Relaxed structures: WSiC2

The Si and W atoms of WSiC2 were arranged in different patterns on the sites that they share. All patterns used one cell of 16 atoms with 8 of these sites, and the atoms and the lattice relaxed.

WSiC2 (P63mc), relaxed in r2SCAN (VASP):
{"group": "P6_3mc", "cell": {"a": 3.098, "c": 11.216}, "sites": [["C", "2a", 0, 0, 0.0099], ["C", "2b", "1/3", "2/3", 0.234], ["Si", "2b", "1/3", "2/3", 0.0596], ["W", "2a", 0, 0, 0.3205]]}

WSiC2 (P3m1), P3m1 order with 38% unlike pairs, relaxed in r2SCAN (VASP):
{"group": "P3m1", "cell": {"a": 3.098, "c": 22.297}, "sites": [["C", "1a", 0, 0, 0.3741], ["C", "1a", 0, 0, 0.8729], ["C", "1b", "1/3", "2/3", 0.0098], ["C", "1b", "1/3", "2/3", 0.2621], ["C", "1b", "1/3", "2/3", 0.4872], ["C", "1b", "1/3", "2/3", 0.7613], ["C", "1c", "2/3", "1/3", 0.1227], ["C", "1c", "2/3", "1/3", 0.6253], ["Si", "1a", 0, 0, 0.4611], ["Si", "1b", "1/3", "2/3", 0.0978], ["Si", "1b", "1/3", "2/3", 0.3481], ["Si", "1b", "1/3", "2/3", 0.8459], ["W", "1a", 0, 0, 0.9679], ["W", "1b", "1/3", "2/3", 0.5827], ["W", "1c", "2/3", "1/3", 0.2189], ["W", "1c", "2/3", "1/3", 0.7143]]}

WSiC2 (P3m1), P3m1 order with 38% unlike pairs, relaxed in PBEsol (VASP):
{"group": "P3m1", "cell": {"a": 3.087, "c": 22.275}, "sites": [["C", "1a", 0, 0, 0.3743], ["C", "1a", 0, 0, 0.8732], ["C", "1b", "1/3", "2/3", 0.0099], ["C", "1b", "1/3", "2/3", 0.262], ["C", "1b", "1/3", "2/3", 0.4877], ["C", "1b", "1/3", "2/3", 0.7612], ["C", "1c", "2/3", "1/3", 0.123], ["C", "1c", "2/3", "1/3", 0.6253], ["Si", "1a", 0, 0, 0.4612], ["Si", "1b", "1/3", "2/3", 0.0978], ["Si", "1b", "1/3", "2/3", 0.348], ["Si", "1b", "1/3", "2/3", 0.8459], ["W", "1a", 0, 0, 0.9676], ["W", "1b", "1/3", "2/3", 0.5824], ["W", "1c", "2/3", "1/3", 0.2184], ["W", "1c", "2/3", "1/3", 0.7141]]}

WSiC2 (P3m1), P3m1 order with 25% unlike pairs, relaxed in r2SCAN (VASP):
{"group": "P3m1", "cell": {"a": 3.106, "c": 22.154}, "sites": [["C", "1a", 0, 0, 0.3709], ["C", "1a", 0, 0, 0.8935], ["C", "1b", "1/3", "2/3", 0.0061], ["C", "1b", "1/3", "2/3", 0.2582], ["C", "1b", "1/3", "2/3", 0.4847], ["C", "1b", "1/3", "2/3", 0.7595], ["C", "1c", "2/3", "1/3", 0.1199], ["C", "1c", "2/3", "1/3", 0.6242], ["Si", "1a", 0, 0, 0.4587], ["Si", "1a", 0, 0, 0.9788], ["Si", "1b", "1/3", "2/3", 0.0929], ["Si", "1b", "1/3", "2/3", 0.345], ["W", "1b", "1/3", "2/3", 0.5807], ["W", "1b", "1/3", "2/3", 0.8491], ["W", "1c", "2/3", "1/3", 0.2155], ["W", "1c", "2/3", "1/3", 0.7145]]}

WSiC2 (P3m1), P3m1 order with 25% unlike pairs, relaxed in PBEsol (VASP):
{"group": "P3m1", "cell": {"a": 3.093, "c": 22.158}, "sites": [["C", "1a", 0, 0, 0.3711], ["C", "1a", 0, 0, 0.8935], ["C", "1b", "1/3", "2/3", 0.0064], ["C", "1b", "1/3", "2/3", 0.2583], ["C", "1b", "1/3", "2/3", 0.4851], ["C", "1b", "1/3", "2/3", 0.7592], ["C", "1c", "2/3", "1/3", 0.1205], ["C", "1c", "2/3", "1/3", 0.624], ["Si", "1a", 0, 0, 0.4587], ["Si", "1a", 0, 0, 0.9789], ["Si", "1b", "1/3", "2/3", 0.0931], ["Si", "1b", "1/3", "2/3", 0.345], ["W", "1b", "1/3", "2/3", 0.5803], ["W", "1b", "1/3", "2/3", 0.8488], ["W", "1c", "2/3", "1/3", 0.2152], ["W", "1c", "2/3", "1/3", 0.7139]]}

WSiC2 (P3m1), P3m1 order with 12% unlike pairs, relaxed in r2SCAN (VASP):
{"group": "P3m1", "cell": {"a": 3.11, "c": 22.061}, "sites": [["C", "1a", 0, 0, 0.3762], ["C", "1a", 0, 0, 0.8787], ["C", "1b", "1/3", "2/3", 0.0145], ["C", "1b", "1/3", "2/3", 0.2624], ["C", "1b", "1/3", "2/3", 0.4904], ["C", "1b", "1/3", "2/3", 0.7431], ["C", "1c", "2/3", "1/3", 0.1489], ["C", "1c", "2/3", "1/3", 0.6046], ["Si", "1a", 0, 0, 0.4627], ["Si", "1b", "1/3", "2/3", 0.3488], ["Si", "1b", "1/3", "2/3", 0.577], ["Si", "1c", "2/3", "1/3", 0.2346], ["W", "1a", 0, 0, 0.9701], ["W", "1b", "1/3", "2/3", 0.1044], ["W", "1b", "1/3", "2/3", 0.8352], ["W", "1c", "2/3", "1/3", 0.7003]]}
